Relaxed structures: HfTiO4

In HfTiO4, one O atom in 20 (next to 1 Hf and 2 Ti) was replaced by N or F. All runs used one cell of 30 atoms, in which the atoms and the lattice relaxed.

N substituting for O (next to 1 Hf and 2 Ti) in HfTiO4 (I-4m2), 1 in 20, spin-polarized, relaxed in PBE (Quantum ESPRESSO):
30
Lattice="-5.8711 -1.9703 5.082 5.8711 1.9703 5.082 -1.9563 5.9086 -5.082" pbc="T T T"
Ti -1.948 3.943 -2.522
O -5.87 3.939 -0.573
O -1.961 4.061 -0.534
Hf 0.002 0.003 0.004
Hf -3.915 3.935 0.004
Hf -0.006 3.944 0.004
O -3.871 1.959 0.528
O -0.043 1.98 0.528
O 0.001 5.909 0.546
O -3.9 -0.012 2.149
O 0.023 0.063 2.143
O -3.936 3.875 2.143
O -0.014 3.951 2.149
N 3.914 3.94 2.313
Ti -3.899 1.982 2.527
Ti -0.015 1.956 2.527
Ti 0.001 5.909 2.517
O -5.881 1.916 2.908
O -1.957 1.969 2.924
O 1.968 2.023 2.908
O 1.971 5.876 2.9
O 3.919 1.848 4.548
O -0.001 1.946 4.524
O -3.913 1.993 4.524
Hf -1.957 1.969 5.085
Hf 1.964 1.965 5.086
O -1.994 -0.001 5.645
O -1.919 3.939 5.645
Ti -1.965 -0.004 7.642
O -0.014 0.033 7.982

F substituting for O (next to 1 Hf and 2 Ti) in HfTiO4 (I-4m2), 1 in 20, spin-polarized, relaxed in PBE (Quantum ESPRESSO):
30
Lattice="-5.9091 -1.9783 5.0527 5.9091 1.9783 5.0527 -1.9706 5.9374 -5.0527" pbc="T T T"
Ti -1.97 4.166 -2.508
O -5.91 3.959 -0.541
O -1.973 4.003 -0.528
Hf -3.943 3.963 -0.022
Hf -0.003 3.956 -0.01
O -3.916 1.987 0.528
O -0.024 1.972 0.528
O -0.001 5.937 0.528
O -3.957 -0.003 2.146
O 0.017 3.962 2.146
O 0.012 0.025 2.161
O -3.952 3.933 2.161
F 3.939 3.958 2.182
Ti -3.96 1.895 2.516
Ti 0.02 2.064 2.516
Ti -0.001 5.937 2.507
O -5.925 1.983 2.899
O -1.97 1.979 2.918
O 1.985 1.975 2.899
O -1.984 5.903 2.905
O 1.983 5.972 2.905
O 3.942 1.934 4.525
O -3.945 1.953 4.515
O 0.005 2.006 4.515
Hf -1.97 1.979 4.99
Hf 1.972 1.981 5.042
Hf -1.968 5.933 5.03
O -1.965 0.022 5.632
O -1.975 3.937 5.632
Ti -1.97 -0.207 7.598
